Relaxed structures: AgNCO

In AgNCO, every C atom was replaced by Si or Ge. Each began in the structure of AgNCO, and the atoms and the lattice relaxed within its symmetry.

AgNCO (Cmcm), relaxed in r2SCAN+rVV10 (our DFT code):
{"group": "Cmcm", "cell": {"a": 3.564, "b": 10.986, "c": 5.843}, "sites": [["Ag", "4a", 0, 0, 0], ["C", "4c", 0, 0.1441, 0.75], ["N", "4c", 0, 0.2512, 0.75], ["O", "4c", 0, 0.3633, 0.75]]}

AgNCO (Cmcm), relaxed in rVV10 (our DFT code):
{"group": "Cmcm", "cell": {"a": 3.726, "b": 11.043, "c": 5.952}, "sites": [["Ag", "4a", 0, 0, 0], ["C", "4c", 0, 0.143, 0.75], ["N", "4c", 0, 0.2504, 0.75], ["O", "4c", 0, 0.3633, 0.75]]}

AgNCO (Cmcm), relaxed in LDA (SIESTA):
{"group": "Cmcm", "cell": {"a": 3.407, "b": 10.947, "c": 5.76}, "sites": [["Ag", "4a", 0, 0, 0], ["C", "4c", 0, 0.1404, 0.75], ["N", "4c", 0, 0.2504, 0.75], ["O", "4c", 0, 0.3641, 0.75]]}

AgNSiO (Cmcm), unstable to distortion according to a learned potential, relaxed in r2SCAN+rVV10 (our DFT code):
{"group": "Cmcm", "cell": {"a": 2.785, "b": 11.775, "c": 7.889}, "sites": [["Ag", "4a", 0, 0, 0], ["N", "4c", 0, 0.2644, 0.75], ["O", "4c", 0, 0.3674, 0.75], ["Si", "4c", 0, 0.1258, 0.75]]}

AgNSiO (Cmcm), unstable to distortion according to a learned potential, relaxed in rVV10 (our DFT code):
{"group": "Cmcm", "cell": {"a": 2.87, "b": 11.791, "c": 8.313}, "sites": [["Ag", "4a", 0, 0, 0], ["N", "4c", 0, 0.2568, 0.75], ["O", "4c", 0, 0.3607, 0.75], ["Si", "4c", 0, 0.1166, 0.75]]}

AgNSiO (Cmcm), unstable to distortion according to a learned potential, relaxed in LDA (SIESTA):
{"group": "Cmcm", "cell": {"a": 2.718, "b": 11.535, "c": 7.836}, "sites": [["Ag", "4a", 0, 0, 0], ["N", "4c", 0, 0.2672, 0.75], ["O", "4c", 0, 0.374, 0.75], ["Si", "4c", 0, 0.1251, 0.75]]}
